Crystal record: B5P2AsBiSb (P1)

B5P2AsBiSb was built from B5P2AsSb2 (C2; itself made from BP by substitution) by rearranging the As and Sb atoms into a pattern of space group P1, then replacing 50% of the Sb by Bi in an ordered pattern.

We optimised the atoms and lattice with plane-wave HSE06 in our DFT code. For comparison we relaxed it with r2SCAN (our DFT code) and the machine-learned potential PET-MAD-S 1.6.

Computing times, on virtual CPUs of a shared AMD EPYC server
Method | k-points | One run
HSE06 (our DFT code) | 5×4×4 | 80 s on 2 CPUs
r2SCAN (our DFT code) | 7×5×5 | 1.7 min on 1 CPU
rSCAN (GPAW) | 7×5×5 | not given
HSE03 (our DFT code) | 4×3×3 | 76 s on 1 CPU
PET-MAD-S 1.6 | n/a | under 1 s on 1 CPU
One run is the wall time to compute the 10-atom cell from scratch, at fixed geometry with those k-points, plus any analysis of its bands, orbitals and charges, which differs between methods. Semilocal runs correct the energies, forces and stresses of HSE06 (our DFT code) and HSE03 (our DFT code) for a coarse k-mesh, and a single run's time leaves them out.

Spin-orbit coupling is left out of the properties listed below, though the crystal holds Bi and Sb. The formation energy's elemental references include orthorhombic P.

The crystal is triclinic (P1). Its primitive cell in JSON:
{"lattice_angstrom": [[0.0014, -4.8883, -0.0012], [0.0232, -2.4428, 5.4207], [-5.4848, -2.4425, -0.0232]], "species": ["B", "B", "B", "B", "B", "P", "P", "Bi", "As", "Sb"], "fractional": [[0.588, 0.8172, 0.3667], [0.2278, 0.004, 0.0159], [0.7392, 0.1951, 0.6132], [0.4429, 0.4021, 0.1619], [0.9977, 0.5817, 0.8427], [0.3474, 0.2979, 0.9107], [0.5582, 0.6999, 0.0954], [0.9528, 0.4967, 0.4966], [0.754, 0.1016, 0.2884], [0.142, 0.9038, 0.7085]]}

At 0 K, PBEsol in our DFT code finds no imaginary vibration at the zone centre. In HSE06 it is unstable against its elements.

Property | HSE06 | r2SCAN | PET-MAD-S 1.6
Band gap (eV) | 1.43 | 0.98 | n/a
Formation energy (eV/atom) | 0.072 | 0.080 | 0.090
Volume per atom (Å³) | 14.54 | 14.71 | 14.68
Bulk modulus (GPa) | 135 | 129 | 128

In HSE06 the gap is indirect.